Relaxed structures: CsPbF3

Biaxial strain was applied to CsPbF3 in the (001) plane. Positive strain is tensile. Indices refer to the conventional cell of the ordered crystal (Pm-3m). The atoms and the rest of the lattice relaxed, so that the only stress is the imposed one.

CsPbF3 (Pm-3m), unstable to distortion according to a learned potential, relaxed in PBEsol (GPAW):
{"group": "Pm-3m", "cell": {"a": 4.804}, "sites": [["Cs", "1b", 0.5, 0.5, 0.5], ["F", "3d", 0, 0, 0.5], ["Pb", "1a", 0, 0, 0]]}

CsPbF3 (Pm-3m), unstable to distortion according to a learned potential, relaxed in LDA (SIESTA):
{"group": "Pm-3m", "cell": {"a": 4.735}, "sites": [["Cs", "1b", 0.5, 0.5, 0.5], ["F", "3d", 0, 0, 0.5], ["Pb", "1a", 0, 0, 0]]}

CsPbF3 (Pm-3m), -1.5% biaxial strain in the (001) plane, relaxed in PBEsol (GPAW):
{"group": "P4/mmm", "cell": {"a": 4.732, "c": 4.837}, "sites": [["Cs", "1d", 0.5, 0.5, 0.5], ["F", "1b", 0, 0, 0.5], ["F", "2f", 0, 0.5, 0], ["Pb", "1a", 0, 0, 0]]}

CsPbF3 (Pm-3m), -0.75% biaxial strain in the (001) plane, relaxed in PBEsol (GPAW):
{"group": "P4/mmm", "cell": {"a": 4.768, "c": 4.82}, "sites": [["Cs", "1d", 0.5, 0.5, 0.5], ["F", "1b", 0, 0, 0.5], ["F", "2f", 0, 0.5, 0], ["Pb", "1a", 0, 0, 0]]}

CsPbF3 (Pm-3m), -0.75% biaxial strain in the (001) plane, relaxed in LDA (SIESTA):
{"group": "P4/mmm", "cell": {"a": 4.699, "c": 4.749}, "sites": [["Cs", "1d", 0.5, 0.5, 0.5], ["F", "1b", 0, 0, 0.5], ["F", "2f", 0, 0.5, 0], ["Pb", "1a", 0, 0, 0]]}

CsPbF3 (Pm-3m), +0.75% biaxial strain in the (001) plane, relaxed in PBEsol (GPAW):
{"group": "P4/mmm", "cell": {"a": 4.84, "c": 4.789}, "sites": [["Cs", "1d", 0.5, 0.5, 0.5], ["F", "1b", 0, 0, 0.5], ["F", "2f", 0, 0.5, 0], ["Pb", "1a", 0, 0, 0]]}

CsPbF3 (Pm-3m), +0.75% biaxial strain in the (001) plane, relaxed in LDA (SIESTA):
{"group": "P4/mmm", "cell": {"a": 4.77, "c": 4.721}, "sites": [["Cs", "1d", 0.5, 0.5, 0.5], ["F", "1b", 0, 0, 0.5], ["F", "2f", 0, 0.5, 0], ["Pb", "1a", 0, 0, 0]]}

CsPbF3 (Pm-3m), +1.5% biaxial strain in the (001) plane, relaxed in PBEsol (GPAW):
{"group": "P4/mmm", "cell": {"a": 4.876, "c": 4.779}, "sites": [["Cs", "1d", 0.5, 0.5, 0.5], ["F", "1b", 0, 0, 0.5], ["F", "2f", 0, 0.5, 0], ["Pb", "1a", 0, 0, 0]]}

CsPbF3 (Pm-3m), +1.5% biaxial strain in the (001) plane, relaxed in LDA (SIESTA):
{"group": "P4/mmm", "cell": {"a": 4.806, "c": 4.709}, "sites": [["Cs", "1d", 0.5, 0.5, 0.5], ["F", "1b", 0, 0, 0.5], ["F", "2f", 0, 0.5, 0], ["Pb", "1a", 0, 0, 0]]}

CsPbF3 (Pm-3m), +1.5% biaxial strain in the (001) plane, other dimensions held, relaxed in PBEsol (GPAW):
{"group": "P4/mmm", "cell": {"a": 4.876, "c": 4.804}, "sites": [["Cs", "1d", 0.5, 0.5, 0.5], ["F", "1b", 0, 0, 0.5], ["F", "2f", 0, 0.5, 0], ["Pb", "1a", 0, 0, 0]]}

CsPbF3 (Pm-3m), +1.5% biaxial strain in the (001) plane, other dimensions held, relaxed in LDA (SIESTA):
{"group": "P4/mmm", "cell": {"a": 4.806, "c": 4.735}, "sites": [["Cs", "1d", 0.5, 0.5, 0.5], ["F", "1b", 0, 0, 0.5], ["F", "2f", 0, 0.5, 0], ["Pb", "1a", 0, 0, 0]]}
